Relaxed structures: GeP

The crystal structure of GeP was changed from P-3m1 to R-3m, I4mm or WC type. The composition was held, and the atoms and the lattice relaxed within each structure's symmetry.

GeP (P-3m1), relaxed in r2SCAN+D3(BJ) (VASP) (doubtful: it relaxed to a cell whose proportions differ from the given one's by over 8%):
{"group": "P-3m1", "cell": {"a": 3.63, "c": 7.547}, "sites": [["Ge", "2c", 0, 0, 0.162], ["P", "2d", "1/3", "2/3", 0.2988]]}

GeP (R-3m), relaxed in rev-vdW-DF2 (Quantum ESPRESSO):
{"group": "R-3m", "cell": {"a": 3.653, "c": 22.539}, "sites": [["Ge", "6c", 0, 0, 0.0549], ["P", "6c", 0, 0, 0.2311]]}

GeP (R-3m), relaxed in PBEsol+D3(BJ) (GPAW):
{"group": "R-3m", "cell": {"a": 3.597, "c": 21.535}, "sites": [["Ge", "6c", 0, 0, 0.0569], ["P", "6c", 0, 0, 0.2265]]}

GeP (I4mm), relaxed in rev-vdW-DF2 (Quantum ESPRESSO):
{"group": "I4mm", "cell": {"a": 3.56, "c": 5.707}, "sites": [["Ge", "2a", 0, 0, 0.9978], ["P", "2a", 0, 0, 0.4187]]}

GeP (I4mm), relaxed in PBEsol+D3(BJ) (GPAW):
{"group": "I4mm", "cell": {"a": 3.493, "c": 5.546}, "sites": [["Ge", "2a", 0, 0, 0.9944], ["P", "2a", 0, 0, 0.4221]]}

GeP (P-6m2), unstable to distortion according to a learned potential, relaxed in rev-vdW-DF2 (Quantum ESPRESSO):
{"group": "P-6m2", "cell": {"a": 3.503, "c": 3.337}, "sites": [["Ge", "1a", 0, 0, 0], ["P", "1d", "1/3", "2/3", 0.5]]}

GeP (P-6m2), unstable to distortion according to a learned potential, relaxed in PBEsol+D3(BJ) (GPAW):
{"group": "P-6m2", "cell": {"a": 3.394, "c": 3.278}, "sites": [["Ge", "1a", 0, 0, 0], ["P", "1d", "1/3", "2/3", 0.5]]}

GeP (P-6m2), unstable to distortion according to a learned potential, relaxed in r2SCAN+D3(BJ) (VASP):
{"group": "P-6m2", "cell": {"a": 3.452, "c": 3.29}, "sites": [["Ge", "1a", 0, 0, 0], ["P", "1d", "1/3", "2/3", 0.5]]}
